Relaxed structures: Al2PAs

Films of Al2PAs with (010) faces were cut to different thicknesses. Each has the bulk's composition, and bare surfaces. Indices refer to the conventional cell of the ordered crystal (Cm). On the cubic axes of the simpler crystal in which P and As aren't told apart, (010) is of the type {110}. The in-plane lattice was held at the bulk's, and all atoms relaxed.

The (010) surface of Al2PAs (Cm), 6.0 Å film, relaxed in PBE (VASP):
12
Lattice="6.8758 0.0001 0 -2.2874 6.4859 0 0 0 17.0923" pbc="T T F"
As 3.855 6.206 6.284
P 1.513 2.975 6.429
Al 1.706 5.246 6.924
Al -0.577 2.067 6.974
Al 2.486 2.354 8.546
P 4.807 3.081 8.546
Al 4.745 5.501 8.546
As 0.215 6.342 8.546
Al -0.577 2.067 10.118
Al 1.706 5.246 10.168
P 1.513 2.975 10.664
As 3.855 6.206 10.809

The (010) surface of Al2PAs (Cm), 11.9 Å film, relaxed in PBE (VASP):
24
Lattice="6.8758 0.0001 0 -2.2874 6.4859 0 0 0 23.0553" pbc="T T F"
As 3.893 6.177 6.252
P 1.558 2.945 6.454
Al 1.799 5.195 7.02
Al -0.49 1.991 7.071
Al 4.866 5.417 8.413
Al 2.596 2.279 8.481
P 4.883 3.029 8.559
As 0.295 6.286 8.588
Al 6.066 2.256 10.517
P 1.467 3.019 10.489
As 3.76 6.257 10.496
Al 1.429 5.416 10.628
Al 2.572 2.173 12.428
Al 4.922 5.499 12.538
As 4.904 3.014 12.56
P 0.324 6.262 12.566
As 1.438 3.043 14.467
P 3.739 6.272 14.496
Al 6.01 2.174 14.643
Al 1.453 5.522 14.574
Al 2.942 1.952 16.035
Al -1.634 5.233 15.985
P 0.415 6.188 16.601
As 5.037 2.934 16.803

The (010) surface of Al2PAs (Cm), 17.9 Å film, relaxed in PBE (VASP):
36
Lattice="6.8758 0.0001 0 -2.2874 6.4859 0 0 0 29.0184" pbc="T T F"
As 3.918 6.158 6.254
P 1.585 2.928 6.465
Al 1.823 5.18 7.024
Al -0.467 1.973 7.062
Al 4.887 5.402 8.42
Al 2.619 2.263 8.495
P 4.906 3.014 8.545
As 0.317 6.27 8.593
Al -0.782 2.235 10.492
P 1.493 3.001 10.51
As 3.788 6.238 10.509
Al 1.456 5.398 10.627
Al 2.595 2.159 12.461
As 4.915 3.008 12.508
Al -1.931 5.478 12.563
P 0.336 6.252 12.558
Al 6.063 2.137 14.509
As 1.489 3.009 14.509
Al 1.494 5.492 14.509
P 3.777 6.243 14.509
As 4.915 3.008 16.51
Al -1.931 5.478 16.456
P 0.336 6.252 16.461
Al 2.595 2.159 16.557
Al 1.456 5.398 18.391
Al -0.782 2.235 18.527
P 1.493 3.001 18.508
As 3.788 6.238 18.509
As 0.317 6.27 20.426
Al 2.619 2.263 20.523
P 4.906 3.014 20.473
Al 4.887 5.402 20.598
Al -0.467 1.973 21.956
Al 1.823 5.18 21.995
P 1.585 2.928 22.554
As 3.918 6.158 22.764
